Relaxed structures: Ga5P2Sb3

Films of Ga5P2Sb3 with (100) faces were cut to different thicknesses. Each has the bulk's composition, and bare surfaces. Indices refer to the conventional cell of the ordered crystal (Imm2). On the cubic axes of the simpler crystal in which P and Sb aren't told apart, (100) is of the type {110}. The in-plane lattice was held at the bulk's, and all atoms relaxed.

The (100) surface of Ga5P2Sb3 (Imm2), 4.1 Å film, relaxed in HSE06:
20
Lattice="5.8673 0 0 0 20.6998 0 0 0 15.0637" pbc="T T F"
Sb 1.706 10.35 5.834
Sb 1.687 6.046 6.03
Sb 1.687 14.654 6.03
P 1.683 1.953 6.698
P 1.683 18.747 6.698
Ga 2.804 8.24 6.967
Ga 2.804 12.46 6.967
Ga 2.66 3.969 7.358
Ga 2.66 16.731 7.358
Ga 5.562 10.35 7.481
Ga 2.628 0 7.583
Ga 5.593 6.381 7.705
Ga 5.593 14.319 7.705
Ga 5.737 2.11 8.097
Ga 5.737 18.59 8.097
P 4.617 8.397 8.366
P 4.617 12.303 8.366
Sb 4.621 4.304 9.034
Sb 4.621 16.396 9.034
Sb 4.64 0 9.23

The (100) surface of Ga5P2Sb3 (Imm2), 4.1 Å film, relaxed in PBEsol:
20
Lattice="5.8361 0 0 0 20.5988 0 0 0 15.0637" pbc="T T F"
Sb 1.703 10.299 5.875
Sb 1.687 6.024 6.042
Sb 1.687 14.575 6.042
P 1.68 1.945 6.649
P 1.68 18.654 6.649
Ga 2.786 8.197 7.019
Ga 2.786 12.401 7.019
Ga 2.636 3.942 7.362
Ga 2.636 16.657 7.362
Ga 5.523 10.299 7.509
Ga 2.604 0 7.555
Ga 5.554 6.357 7.701
Ga 5.554 14.242 7.701
Ga 5.704 2.102 8.045
Ga 5.704 18.497 8.045
P 4.598 8.355 8.415
P 4.598 12.244 8.415
Sb 4.605 4.276 9.021
Sb 4.605 16.323 9.021
Sb 4.621 0 9.189

The (100) surface of Ga5P2Sb3 (Imm2), 4.1 Å film, relaxed in r2SCAN:
20
Lattice="5.8582 0 0 0 20.6694 0 0 0 15.0637" pbc="T T F"
Sb 1.706 10.335 5.845
Sb 1.686 6.037 6.036
Sb 1.686 14.632 6.036
P 1.683 1.95 6.703
P 1.683 18.72 6.703
Ga 2.798 8.226 6.975
Ga 2.798 12.443 6.975
Ga 2.653 3.961 7.36
Ga 2.653 16.709 7.36
Ga 5.55 10.335 7.481
Ga 2.621 0 7.582
Ga 5.583 6.374 7.704
Ga 5.583 14.296 7.704
Ga 5.728 2.108 8.089
Ga 5.728 18.561 8.089
P 4.612 8.385 8.361
P 4.612 12.285 8.361
Sb 4.615 4.298 9.027
Sb 4.615 16.372 9.027
Sb 4.635 0 9.219

The (100) surface of Ga5P2Sb3 (Imm2), 6.2 Å film, relaxed in HSE06:
30
Lattice="5.8673 0 0 0 20.6998 0 0 0 17.1274" pbc="T T F"
Sb 1.42 6.165 6.153
Sb 1.443 10.35 6.215
Sb 1.42 14.535 6.153
P 1.472 1.96 6.395
P 1.472 18.739 6.395
Ga 2.637 3.925 6.848
Ga 2.637 16.775 6.848
Ga 2.64 0 6.869
Ga 2.832 8.236 6.943
Ga 2.832 12.464 6.943
Sb 4.655 0 8.564
Ga 0.444 2.062 8.564
Sb 4.637 4.131 8.564
Ga 0.176 6.401 8.564
P 4.575 8.326 8.564
Ga 0.079 10.35 8.564
P 4.575 12.374 8.564
Ga 0.176 14.299 8.564
Sb 4.637 16.568 8.564
Ga 0.444 18.638 8.564
Ga 2.832 8.236 10.185
Ga 2.832 12.464 10.185
Ga 2.64 0 10.258
Ga 2.637 3.925 10.28
Ga 2.637 16.775 10.28
P 1.472 1.96 10.732
P 1.472 18.739 10.732
Sb 1.443 10.35 10.912
Sb 1.42 6.165 10.975
Sb 1.42 14.535 10.975

The (100) surface of Ga5P2Sb3 (Imm2), 6.2 Å film, relaxed in PBEsol:
30
Lattice="5.8361 0 0 0 20.5988 0 0 0 17.1274" pbc="T T F"
Sb 1.396 6.126 6.156
Sb 1.399 10.299 6.222
Sb 1.396 14.472 6.156
P 1.472 1.946 6.389
P 1.472 18.652 6.389
Ga 2.644 0 6.886
Ga 2.626 3.907 6.872
Ga 2.626 16.692 6.872
Ga 2.787 8.196 6.964
Ga 2.787 12.403 6.964
Sb 4.666 0 8.564
Ga 0.494 2.058 8.564
Sb 4.639 4.117 8.564
Ga 0.19 6.398 8.564
P 4.536 8.291 8.564
Ga 0.062 10.299 8.564
P 4.536 12.308 8.564
Ga 0.19 14.2 8.564
Sb 4.639 16.481 8.564
Ga 0.494 18.541 8.564
Ga 2.644 0 10.241
Ga 2.787 8.196 10.164
Ga 2.787 12.403 10.164
Ga 2.626 3.907 10.256
Ga 2.626 16.692 10.256
P 1.472 1.946 10.738
P 1.472 18.652 10.738
Sb 1.399 10.299 10.905
Sb 1.396 6.126 10.971
Sb 1.396 14.472 10.971

The (100) surface of Ga5P2Sb3 (Imm2), 6.2 Å film, relaxed in r2SCAN:
30
Lattice="5.8582 0 0 0 20.6694 0 0 0 17.1274" pbc="T T F"
Sb 1.418 6.155 6.154
Sb 1.438 10.335 6.218
Sb 1.418 14.514 6.154
P 1.473 1.956 6.399
P 1.473 18.713 6.399
Ga 2.631 3.918 6.848
Ga 2.631 16.751 6.848
Ga 2.637 0 6.87
Ga 2.826 8.224 6.947
Ga 2.826 12.445 6.947
Sb 4.651 0 8.564
Ga 0.45 2.06 8.564
Sb 4.629 4.125 8.564
Ga 0.175 6.396 8.564
P 4.565 8.315 8.564
Ga 0.074 10.335 8.564
P 4.565 12.355 8.564
Ga 0.175 14.274 8.564
Sb 4.629 16.544 8.564
Ga 0.45 18.609 8.564
Ga 2.826 8.224 10.18
Ga 2.826 12.445 10.18
Ga 2.637 0 10.257
Ga 2.631 3.918 10.279
Ga 2.631 16.751 10.279
P 1.473 1.956 10.729
P 1.473 18.713 10.729
Sb 1.438 10.335 10.909
Sb 1.418 6.155 10.974
Sb 1.418 14.514 10.974
